Crystal record: SmBiO2Br2 (P4mm)

SmBiO2Br2 was derived from SmOBr (P4/nmm) by making a 1 + 1 superlattice of Sm and Bi (100) planes.

We optimised the atoms and lattice with plane-wave rev-vdW-DF2 in VASP, keeping the symmetry. We then ran rev-vdW-DF2+SOC (VASP) on the result. For comparison we relaxed it with r2SCAN+D3(BJ) (VASP).

Computing times, on virtual CPUs of a shared Intel Xeon server
Method | k-points | One run
rev-vdW-DF2 (VASP) | 9×9×5 | 4.4 min on 12 CPUs
rev-vdW-DF2+SOC (VASP) | 9×9×5 | 15 min on 8 CPUs
r2SCAN+D3(BJ) (VASP) | 9×9×5 | 3.2 min on 12 CPUs
OFR2 (VASP) | 9×9×5 | 8.2 min on 2 CPUs
HSEsol (VASP) | 5×5×3 | 12 min on 16 CPUs
HSE06+D3(BJ) (VASP) | 8×8×6 | 50 min on 16 CPUs
One run is the wall time to compute the 6-atom cell from scratch, at fixed geometry with those k-points, plus any analysis of its bands, orbitals and charges, which differs between methods. HSE06+D3(BJ) (VASP) takes its exact exchange from every second k-point along each axis.

The formation energy's elemental references include the Br2 molecule. rev-vdW-DF2: Without U the 4f levels lie too near the Fermi level. rev-vdW-DF2+SOC: Without U the 4f levels lie too near the Fermi level; the spins' axis needn't be the easy one; such a functional's orbital moments tend to be too small, by 30 to 50% in metallic Fe and Co and several times over in CoO; the orbital moments and any gap depend on which of an open shell's states the run finds, which needn't be the lowest. r2SCAN+D3(BJ): Without U the 4f levels lie too near the Fermi level. The spins were started parallel, and another order may lie lower.

Band gap (eV): rev-vdW-DF2 gives 0.00, rev-vdW-DF2+SOC gives 0.00, r2SCAN+D3(BJ) gives 0.19
Formation energy (eV/atom): rev-vdW-DF2 gives −2.109, r2SCAN+D3(BJ) gives −2.242
Spin moment per atom (μB): rev-vdW-DF2 gives 0.83, rev-vdW-DF2+SOC gives 0.83, r2SCAN+D3(BJ) gives 0.83
Volume per atom (Å³): rev-vdW-DF2 gives 20.51, r2SCAN+D3(BJ) gives 20.23

It has no band gap in rev-vdW-DF2, and the states at the Fermi level are mainly Sm f.

The crystal is tetragonal (P4mm). Its primitive cell in POSCAR format:
SmBiO2Br2
1.0
-3.9497 0 0
0 0 -3.9497
0 -7.8876 0
O Br Bi Sm
2 2 1 1
Direct
0 0 0.9973
0.5 0.5 0.9973
0 0.5 0.6563
0.5 0 0.3596
0 0.5 0.1506
0.5 0 0.8389